Crystal record: Ag2GeO3 (Cc)

This crystal was derived from Cu2GeO3 (Cc) by replacing Cu by Ag.

Method
r2SCAN: meta-GGA DFT (VASP), gave the structure
HSE06: hybrid DFT (VASP), at the r2SCAN geometry
PBEsol: plane-wave DFT (VASP), relaxed for itself
SevenNet-l3i5: machine-learned potential, relaxed for itself

Computing times, on virtual CPUs of a shared AMD EPYC server
Method | k-points | One run
r2SCAN (VASP) | 5×5×5 | 3.5 min on 8 CPUs
PBEsol (VASP) | 5×5×5 | 3.5 min on 2 CPUs
r2SCAN+D3(BJ) (VASP) | 5×5×5 | 5 min on 6 CPUs
TASK (VASP) | 5×5×5 | 5.1 min on 4 CPUs
r2SCAN0 (VASP) | 3×3×3 | 9.7 min on 16 CPUs
HSE06 (VASP) | 3×3×3 | 7.1 min on 16 CPUs
SevenNet-l3i5 | n/a | under 1 s on 1 CPU
One run is the wall time to compute the 12-atom cell from scratch, at fixed geometry with those k-points, plus any analysis of its bands, orbitals and charges, which differs between methods.

Properties
Method | Band gap (eV) | Formation energy (eV/atom) | Volume per atom (Å³) | Harmonic-mean electron mass (m_e)
r2SCAN | 0.85 | −0.953 | 14.97 | 0.433
HSE06 | 1.88 | n/a | n/a | n/a
PBEsol | 0.64 | −0.840 | 14.73 | 0.517
SevenNet-l3i5 | n/a | −0.820 | 15.68 | n/a

In r2SCAN the gap is indirect; the valence edge is mainly Ag d and O p. r2SCAN0 typically makes a semiconductor's gap 0.7 eV too wide. The hybrid r2SCAN0 in the program VASP disagrees on the band gap, giving 2.80 eV.

Stability
At 0 K, SevenNet-l3i5 finds almost no stiffness against one strain.

Structure
data_Ag2GeO3
_symmetry_space_group_name_H-M 'Cc'
_symmetry_Int_Tables_number 9
_cell_length_a 5.738
_cell_length_b 11.546
_cell_length_c 5.606
_cell_angle_alpha 90
_cell_angle_beta 104.6
_cell_angle_gamma 90
loop_
_atom_site_label
_atom_site_fract_x
_atom_site_fract_y
_atom_site_fract_z
O1 0.4093 0.0249 0.2089
O2 0.3883 0.2056 0.5303
O3 0.3417 0.4345 0.0899
Ag1 0.0768 0.1171 0.9636
Ag2 0.428 0.7055 0.3737
Ge1 0.0297 0.4266 0.0214

Ge has 4 O at 1.74 to 1.80 Å.